Relaxed structures: Mg2GeO4

One point defect at a time was put into Mg2GeO4: O vacancy (site 4 of 4); Mg vacancy (site 1 of 3). The perfect cell has 28 atoms. Its lattice was held, and the atoms relaxed.

Mg2GeO4 (Imma), relaxed in PBEsol (VASP):
{"group": "Imma", "cell": {"a": 5.827, "b": 11.779, "c": 8.396}, "sites": [["Ge", "8h", 0, 0.1167, 0.1185], ["Mg", "4b", 0, 0, 0.5], ["Mg", "4e", 0, 0.25, 0.4772], ["Mg", "8g", 0.25, 0.1306, 0.75], ["O", "4e", 0, 0.25, 0.2304], ["O", "4e", 0, 0.25, 0.7209], ["O", "8h", 0, 0.0004, 0.7496], ["O", "16j", 0.2484, 0.1231, 0.4979]]}

A neutral O vacancy (site 4 of 4) in Mg2GeO4 (Imma), 28-atom cell, relaxed in PBEsol (VASP):
{"group": "Imm2", "cell": {"a": 5.827, "b": 11.779, "c": 8.396}, "sites": [["Ge", "4d", 0, 0.1196, 0.1229], ["Ge", "4d", 0, 0.3658, 0.8811], ["Mg", "2a", 0, 0, 0.488], ["Mg", "2b", 0, 0.5, 0.5196], ["Mg", "4d", 0, 0.2505, 0.4993], ["Mg", "8e", 0.2495, 0.3793, 0.2508], ["O", "2a", 0, 0, 0.7244], ["O", "2b", 0, 0.5, 0.2756], ["O", "2b", 0, 0.5, 0.7687], ["O", "4d", 0, 0.2458, 0.2473], ["O", "4d", 0, 0.249, 0.7494], ["O", "8e", 0.2463, 0.1252, 0.4954], ["O", "8e", 0.2477, 0.3737, 0.5021]]}

A neutral Mg vacancy (site 1 of 3) in Mg2GeO4 (Imma), 28-atom cell, spin-polarized, relaxed in PBEsol (VASP):
{"group": "C2/m", "cell": {"a": 14.465, "b": 5.827, "c": 8.396, "beta": 125.48}, "sites": [["Ge", "4i", 0.117, 0.5, 0.7375], ["Ge", "4i", 0.1203, 0, 0.0132], ["Mg", "2b", 0, 0.5, 0], ["Mg", "4i", 0.2404, 0, 0.7668], ["Mg", "8j", 0.1215, 0.2465, 0.3778], ["O", "4i", 0.0012, 0, 0.7726], ["O", "4i", 0.0018, 0.5, 0.7557], ["O", "4i", 0.2488, 0, 0.0196], ["O", "4i", 0.2495, 0, 0.5223], ["O", "8j", 0.1241, 0.2556, 0.6239], ["O", "8j", 0.1286, 0.2576, 0.1328]]}
